Relaxed structures: TaWMo2Se8

A uniaxial stress strained TaWMo2Se8 along [010]. Positive strain is tensile. Indices refer to the conventional cell of the ordered crystal (Cm). The atoms and the rest of the lattice relaxed, so that the only stress is the imposed one.

TaWMo2Se8 (Cm), relaxed in LDA (SIESTA):
{"group": "Cm", "cell": {"a": 25.761, "b": 3.309, "c": 5.736, "beta": 102.85}, "sites": [["Mo", "2a", 0.125, 0.5, 0.9581], ["Mo", "2a", 0.375, 0.5, 0.543], ["Se", "2a", 0.0576, 0.5, 0.2216], ["Se", "2a", 0.0582, 0, 0.7275], ["Se", "2a", 0.1918, 0, 0.8607], ["Se", "2a", 0.1923, 0.5, 0.3562], ["Se", "2a", 0.3085, 0, 0.6419], ["Se", "2a", 0.3086, 0.5, 0.1427], ["Se", "2a", 0.4414, 0.5, 0.275], ["Se", "2a", 0.4416, 0, 0.7751], ["Ta", "2a", 0.125, 0, 0.4574], ["W", "2a", 0.375, 0, 0.0408]]}

TaWMo2Se8 (Cm), +0.75% uniaxial strain along [010], relaxed in PBE+D3(BJ) (VASP):
{"group": "Cm", "cell": {"a": 25.871, "b": 3.343, "c": 5.744, "beta": 102.83}, "sites": [["Mo", "2a", 0.125, 0, 0.7925], ["Mo", "2a", 0.375, 0, 0.709], ["Se", "2a", 0.0591, 0.5, 0.8918], ["Se", "2a", 0.0592, 0, 0.3921], ["Se", "2a", 0.1908, 0, 0.5238], ["Se", "2a", 0.1909, 0.5, 0.0233], ["Se", "2a", 0.3078, 0, 0.972], ["Se", "2a", 0.3087, 0.5, 0.4796], ["Se", "2a", 0.4413, 0.5, 0.6123], ["Se", "2a", 0.4422, 0, 0.1062], ["Ta", "2a", 0.375, 0.5, 0.2069], ["W", "2a", 0.125, 0.5, 0.2906]]}

TaWMo2Se8 (Cm), +0.75% uniaxial strain along [010], relaxed in r2SCAN+rVV10 (VASP):
{"group": "Cm", "cell": {"a": 26.592, "b": 3.375, "c": 5.796, "beta": 102.59}, "sites": [["Mo", "2a", 0.125, 0.5, 0.9615], ["Mo", "2a", 0.375, 0.5, 0.5421], ["Se", "2a", 0.0602, 0.5, 0.2256], ["Se", "2a", 0.0616, 0, 0.7327], ["Se", "2a", 0.1885, 0, 0.8595], ["Se", "2a", 0.1898, 0.5, 0.3552], ["Se", "2a", 0.3116, 0, 0.644], ["Se", "2a", 0.3117, 0.5, 0.1436], ["Se", "2a", 0.4382, 0.5, 0.2699], ["Se", "2a", 0.4384, 0, 0.771], ["Ta", "2a", 0.125, 0, 0.4549], ["W", "2a", 0.375, 0, 0.0398]]}

TaWMo2Se8 (Cm), +0.75% uniaxial strain along [010], relaxed in LDA (SIESTA):
{"group": "Cm", "cell": {"a": 25.733, "b": 3.333, "c": 5.727, "beta": 102.85}, "sites": [["Mo", "2a", 0.125, 0.5, 0.9584], ["Mo", "2a", 0.375, 0.5, 0.543], ["Se", "2a", 0.0577, 0.5, 0.2223], ["Se", "2a", 0.0583, 0, 0.7282], ["Se", "2a", 0.1917, 0, 0.8612], ["Se", "2a", 0.1923, 0.5, 0.3569], ["Se", "2a", 0.3086, 0, 0.6413], ["Se", "2a", 0.3086, 0.5, 0.1421], ["Se", "2a", 0.4414, 0.5, 0.2743], ["Se", "2a", 0.4415, 0, 0.7745], ["Ta", "2a", 0.125, 0, 0.4569], ["W", "2a", 0.375, 0, 0.0408]]}

TaWMo2Se8 (Cm), +1.5% uniaxial strain along [010], relaxed in PBE+D3(BJ) (VASP):
{"group": "Cm", "cell": {"a": 25.84, "b": 3.367, "c": 5.735, "beta": 102.82}, "sites": [["Mo", "2a", 0.125, 0.5, 0.2907], ["Mo", "2a", 0.375, 0.5, 0.2077], ["Se", "2a", 0.0579, 0.5, 0.8931], ["Se", "2a", 0.0588, 0, 0.387], ["Se", "2a", 0.1912, 0, 0.5195], ["Se", "2a", 0.1921, 0.5, 0.0271], ["Se", "2a", 0.3092, 0, 0.9775], ["Se", "2a", 0.3093, 0.5, 0.4771], ["Se", "2a", 0.4407, 0.5, 0.6087], ["Se", "2a", 0.4408, 0, 0.1089], ["Ta", "2a", 0.125, 0, 0.7932], ["W", "2a", 0.375, 0, 0.7095]]}

TaWMo2Se8 (Cm), +1.5% uniaxial strain along [010], relaxed in r2SCAN+rVV10 (VASP):
{"group": "Cm", "cell": {"a": 26.56, "b": 3.4, "c": 5.786, "beta": 102.58}, "sites": [["Mo", "2a", 0.125, 0.5, 0.2876], ["Mo", "2a", 0.375, 0.5, 0.2084], ["Se", "2a", 0.0603, 0.5, 0.8937], ["Se", "2a", 0.0617, 0, 0.3895], ["Se", "2a", 0.1884, 0, 0.5163], ["Se", "2a", 0.1898, 0.5, 0.0232], ["Se", "2a", 0.3117, 0, 0.9803], ["Se", "2a", 0.3118, 0.5, 0.481], ["Se", "2a", 0.4382, 0.5, 0.6076], ["Se", "2a", 0.4383, 0, 0.1067], ["Ta", "2a", 0.125, 0, 0.7952], ["W", "2a", 0.375, 0, 0.7106]]}

TaWMo2Se8 (Cm), +1.5% uniaxial strain along [010], relaxed in LDA (SIESTA):
{"group": "Cm", "cell": {"a": 25.697, "b": 3.358, "c": 5.717, "beta": 102.84}, "sites": [["Mo", "2a", 0.125, 0.5, 0.9586], ["Mo", "2a", 0.375, 0.5, 0.5428], ["Se", "2a", 0.0577, 0.5, 0.2232], ["Se", "2a", 0.0584, 0, 0.7292], ["Se", "2a", 0.1916, 0, 0.862], ["Se", "2a", 0.1922, 0.5, 0.3577], ["Se", "2a", 0.3086, 0, 0.6406], ["Se", "2a", 0.3087, 0.5, 0.1413], ["Se", "2a", 0.4413, 0.5, 0.2734], ["Se", "2a", 0.4414, 0, 0.7736], ["Ta", "2a", 0.125, 0, 0.4568], ["W", "2a", 0.375, 0, 0.0407]]}

TaWMo2Se8 (Cm), +2.25% uniaxial strain along [010], relaxed in PBE+D3(BJ) (VASP):
{"group": "Cm", "cell": {"a": 25.811, "b": 3.392, "c": 5.725, "beta": 102.81}, "sites": [["Mo", "2a", 0.125, 0.5, 0.2904], ["Mo", "2a", 0.375, 0.5, 0.2079], ["Se", "2a", 0.0579, 0.5, 0.8923], ["Se", "2a", 0.0589, 0, 0.3862], ["Se", "2a", 0.1911, 0, 0.5185], ["Se", "2a", 0.192, 0.5, 0.0262], ["Se", "2a", 0.3093, 0, 0.9784], ["Se", "2a", 0.3093, 0.5, 0.478], ["Se", "2a", 0.4407, 0.5, 0.6095], ["Se", "2a", 0.4408, 0, 0.1096], ["Ta", "2a", 0.125, 0, 0.7932], ["W", "2a", 0.375, 0, 0.7096]]}

TaWMo2Se8 (Cm), +2.25% uniaxial strain along [010], relaxed in r2SCAN+rVV10 (VASP):
{"group": "Cm", "cell": {"a": 26.528, "b": 3.425, "c": 5.774, "beta": 102.57}, "sites": [["Mo", "2a", 0.125, 0.5, 0.9634], ["Mo", "2a", 0.375, 0.5, 0.5411], ["Se", "2a", 0.0603, 0.5, 0.228], ["Se", "2a", 0.0618, 0, 0.7349], ["Se", "2a", 0.1883, 0, 0.8614], ["Se", "2a", 0.1897, 0.5, 0.3575], ["Se", "2a", 0.3117, 0, 0.6421], ["Se", "2a", 0.3118, 0.5, 0.1415], ["Se", "2a", 0.4381, 0.5, 0.2676], ["Se", "2a", 0.4383, 0, 0.7689], ["Ta", "2a", 0.125, 0, 0.4546], ["W", "2a", 0.375, 0, 0.0389]]}

TaWMo2Se8 (Cm), +2.25% uniaxial strain along [010], relaxed in LDA (SIESTA):
{"group": "Cm", "cell": {"a": 25.661, "b": 3.383, "c": 5.708, "beta": 102.83}, "sites": [["Mo", "2a", 0.125, 0.5, 0.9591], ["Mo", "2a", 0.375, 0.5, 0.5425], ["Se", "2a", 0.0578, 0.5, 0.2243], ["Se", "2a", 0.0585, 0, 0.7302], ["Se", "2a", 0.1915, 0, 0.8629], ["Se", "2a", 0.1922, 0.5, 0.3586], ["Se", "2a", 0.3087, 0, 0.6398], ["Se", "2a", 0.3087, 0.5, 0.1404], ["Se", "2a", 0.4413, 0.5, 0.2723], ["Se", "2a", 0.4414, 0, 0.7726], ["Ta", "2a", 0.125, 0, 0.4568], ["W", "2a", 0.375, 0, 0.0405]]}

TaWMo2Se8 (Cm), +2.25% uniaxial strain along [010], other dimensions held, relaxed in PBE+D3(BJ) (VASP):
{"group": "Cm", "cell": {"a": 25.903, "b": 3.392, "c": 5.753, "beta": 102.83}, "sites": [["Mo", "2a", 0.125, 0.5, 0.2906], ["Mo", "2a", 0.375, 0.5, 0.2077], ["Se", "2a", 0.0582, 0.5, 0.8932], ["Se", "2a", 0.0592, 0, 0.387], ["Se", "2a", 0.1908, 0, 0.5187], ["Se", "2a", 0.1917, 0.5, 0.0265], ["Se", "2a", 0.3096, 0, 0.9781], ["Se", "2a", 0.3096, 0.5, 0.4778], ["Se", "2a", 0.4404, 0.5, 0.6087], ["Se", "2a", 0.4405, 0, 0.1088], ["Ta", "2a", 0.125, 0, 0.7933], ["W", "2a", 0.375, 0, 0.7095]]}

TaWMo2Se8 (Cm), +2.25% uniaxial strain along [010], other dimensions held, relaxed in r2SCAN+rVV10 (VASP):
{"group": "Cm", "cell": {"a": 26.619, "b": 3.425, "c": 5.807, "beta": 102.6}, "sites": [["Mo", "2a", 0.125, 0.5, 0.2868], ["Mo", "2a", 0.375, 0.5, 0.2088], ["Se", "2a", 0.0606, 0.5, 0.8934], ["Se", "2a", 0.0621, 0, 0.3893], ["Se", "2a", 0.188, 0, 0.5153], ["Se", "2a", 0.1894, 0.5, 0.0222], ["Se", "2a", 0.312, 0, 0.9811], ["Se", "2a", 0.3121, 0.5, 0.4821], ["Se", "2a", 0.4378, 0.5, 0.6079], ["Se", "2a", 0.438, 0, 0.1069], ["Ta", "2a", 0.125, 0, 0.7952], ["W", "2a", 0.375, 0, 0.711]]}

TaWMo2Se8 (Cm), +2.25% uniaxial strain along [010], other dimensions held, relaxed in LDA (SIESTA):
{"group": "Cm", "cell": {"a": 25.765, "b": 3.383, "c": 5.736, "beta": 102.85}, "sites": [["Mo", "2a", 0.125, 0.5, 0.959], ["Mo", "2a", 0.3751, 0.5, 0.5426], ["Se", "2a", 0.0581, 0.5, 0.2241], ["Se", "2a", 0.0588, 0, 0.73], ["Se", "2a", 0.1912, 0, 0.8621], ["Se", "2a", 0.1918, 0.5, 0.3578], ["Se", "2a", 0.309, 0, 0.6406], ["Se", "2a", 0.3091, 0.5, 0.1412], ["Se", "2a", 0.4409, 0.5, 0.2725], ["Se", "2a", 0.4411, 0, 0.7729], ["Ta", "2a", 0.125, 0, 0.4568], ["W", "2a", 0.375, 0, 0.0406]]}
